Relaxed structures: LuSbSe

In LuSbSe, every Se atom was replaced by S or Te. Each began in the structure of LuSbSe, and the atoms and the lattice relaxed within its symmetry.

LuSbSe (I4/mmm), relaxed in mBEEF (VASP):
{"group": "I4/mmm", "cell": {"a": 4.055, "c": 17.444}, "sites": [["Lu", "4e", 0, 0, 0.1496], ["Sb", "4c", 0, 0.5, 0], ["Se", "4e", 0, 0, 0.3118]]}

LuSbSe (I4/mmm), relaxed in CAM-B3LYP+SOC (our DFT code):
{"group": "I4/mmm", "cell": {"a": 4.112, "c": 17.625}, "sites": [["Lu", "4e", 0, 0, 0.1491], ["Sb", "4c", 0, 0.5, 0], ["Se", "4e", 0, 0, 0.311]]}

LuSbSe (I4/mmm), relaxed in rev-vdW-DF2 (CP2K):
{"group": "I4/mmm", "cell": {"a": 4.114, "c": 17.561}, "sites": [["Lu", "4e", 0, 0, 0.1498], ["Sb", "4c", 0, 0.5, 0], ["Se", "4e", 0, 0, 0.3115]]}

LuSbS (I4/mmm), relaxed in r2SCAN (VASP):
{"group": "I4/mmm", "cell": {"a": 4.025, "c": 17.077}, "sites": [["Lu", "4e", 0, 0, 0.155], ["S", "4e", 0, 0, 0.3115], ["Sb", "4c", 0, 0.5, 0]]}

LuSbS (I4/mmm), relaxed in mBEEF (VASP):
{"group": "I4/mmm", "cell": {"a": 3.986, "c": 16.936}, "sites": [["Lu", "4e", 0, 0, 0.1551], ["S", "4e", 0, 0, 0.3121], ["Sb", "4c", 0, 0.5, 0]]}

LuSbS (I4/mmm), relaxed in HSE06 (our DFT code):
{"group": "I4/mmm", "cell": {"a": 4.019, "c": 17.042}, "sites": [["Lu", "4e", 0, 0, 0.1548], ["S", "4e", 0, 0, 0.3117], ["Sb", "4c", 0, 0.5, 0]]}

LuSbTe (I4/mmm), relaxed in r2SCAN (VASP):
{"group": "I4/mmm", "cell": {"a": 4.218, "c": 18.462}, "sites": [["Lu", "4e", 0, 0, 0.1402], ["Sb", "4c", 0, 0.5, 0], ["Te", "4e", 0, 0, 0.3109]]}

LuSbTe (I4/mmm), relaxed in mBEEF (VASP):
{"group": "I4/mmm", "cell": {"a": 4.171, "c": 18.262}, "sites": [["Lu", "4e", 0, 0, 0.1387], ["Sb", "4c", 0, 0.5, 0], ["Te", "4e", 0, 0, 0.3101]]}

LuSbTe (I4/mmm), relaxed in HSE06 (our DFT code):
{"group": "I4/mmm", "cell": {"a": 4.208, "c": 18.432}, "sites": [["Lu", "4e", 0, 0, 0.1401], ["Sb", "4c", 0, 0.5, 0], ["Te", "4e", 0, 0, 0.3106]]}

LuSbTe (I4/mmm), relaxed in CAM-B3LYP+SOC (our DFT code):
{"group": "I4/mmm", "cell": {"a": 4.236, "c": 18.548}, "sites": [["Lu", "4e", 0, 0, 0.1409], ["Sb", "4c", 0, 0.5, 0], ["Te", "4e", 0, 0, 0.3103]]}

LuSbTe (I4/mmm), relaxed in rev-vdW-DF2 (CP2K):
{"group": "I4/mmm", "cell": {"a": 4.244, "c": 18.379}, "sites": [["Lu", "4e", 0, 0, 0.1401], ["Sb", "4c", 0, 0.5, 0], ["Te", "4e", 0, 0, 0.3108]]}

LuSbS (I4/mmm), held on the lattice of LuSbSe, relaxed in PBEsol (our DFT code):
{"group": "I4/mmm", "cell": {"a": 4.051, "c": 17.306}, "sites": [["Lu", "4e", 0, 0, 0.156], ["S", "4e", 0, 0, 0.3111], ["Sb", "4c", 0, 0.5, 0]]}

LuSbS (I4/mmm), held on the lattice of LuSbSe, relaxed in r2SCAN (VASP):
{"group": "I4/mmm", "cell": {"a": 4.092, "c": 17.581}, "sites": [["Lu", "4e", 0, 0, 0.1559], ["S", "4e", 0, 0, 0.3102], ["Sb", "4c", 0, 0.5, 0]]}

LuSbS (I4/mmm), held on the lattice of LuSbSe, relaxed in mBEEF (VASP):
{"group": "I4/mmm", "cell": {"a": 4.053, "c": 17.424}, "sites": [["Lu", "4e", 0, 0, 0.156], ["S", "4e", 0, 0, 0.3106], ["Sb", "4c", 0, 0.5, 0]]}

LuSbS (I4/mmm), held on the lattice of LuSbSe, relaxed in HSE06 (our DFT code):
{"group": "I4/mmm", "cell": {"a": 4.087, "c": 17.554}, "sites": [["Lu", "4e", 0, 0, 0.1556], ["S", "4e", 0, 0, 0.3103], ["Sb", "4c", 0, 0.5, 0]]}
